NbV4Ge (Cmmm)

NbV4Ge was built from V5Ge (Cmmm) by replacing 20% of the V by Nb in an ordered pattern.

The geometry is from r2SCAN (our DFT code, 500 eV cutoff) under symmetry constraints. Values from the hybrid HSE06 (our DFT code), PBEsol (our DFT code) and the machine-learned potential PET-MAD-S 1.6 follow a separate relaxation.

Computing times, on virtual CPUs of a shared AMD EPYC server
Method | k-points | One run
r2SCAN (our DFT code) | 9×9×11 | 74 s on 1 CPU
PBEsol (our DFT code) | 9×9×11 | 39 s on 1 CPU
OFR2 (VASP) | 9×9×11 | not given
revTPSS (VASP) | 9×9×11 | not given
HSE06 (our DFT code) | 7×7×9 | 40 s on 4 CPUs
PET-MAD-S 1.6 | n/a | under 1 s on 1 CPU
One run is the wall time to compute the 6-atom cell from scratch, at fixed geometry with those k-points, plus any analysis of its bands, orbitals and charges, which differs between methods.

HSE06 tends to make a metal's bands too wide and its moments too large, so a GGA is often nearer to measurement. The density of states is a broadened average over interpolated bands, and can be 20% or more from the value at the Fermi level itself.

data_NbV4Ge
_symmetry_space_group_name_H-M 'Cmmm'
_symmetry_Int_Tables_number 65
_cell_length_a 4.274
_cell_length_b 12.471
_cell_length_c 3.216
_cell_angle_alpha 90
_cell_angle_beta 90
_cell_angle_gamma 90
loop_
_atom_site_label
_atom_site_fract_x
_atom_site_fract_y
_atom_site_fract_z
Nb1 0 0 0
V1 0 0.3247 0
V2 0 0.1671 0.5
Ge1 0 0.5 0.5

At 0 K, r2SCAN finds no imaginary vibration at the zone centre. Its r2SCAN energy of mixing from V5Ge and Nb5Ge in the Cmmm structure is +58 meV/atom.

Property | r2SCAN | HSE06 | PBEsol | PET-MAD-S 1.6
Formation energy (eV/atom) | −0.155 | −0.217 | −0.150 | −0.158
Volume per atom (Å³) | 14.28 | 14.09 | 13.97 | 14.35
Bulk modulus (GPa) | n/a | 200 | 192 | 179
Density of states within 0.4 eV of E_F (states/eV per atom) | 0.94 | 0.65 | 1.00 | n/a
Shear modulus (GPa) | n/a | 57 | 46 | 52
Debye temperature from elasticity (K) | n/a | 388 | 350 | 374

It has no band gap in r2SCAN, and the states at the Fermi level are mainly V d. It has none in HSE06 either.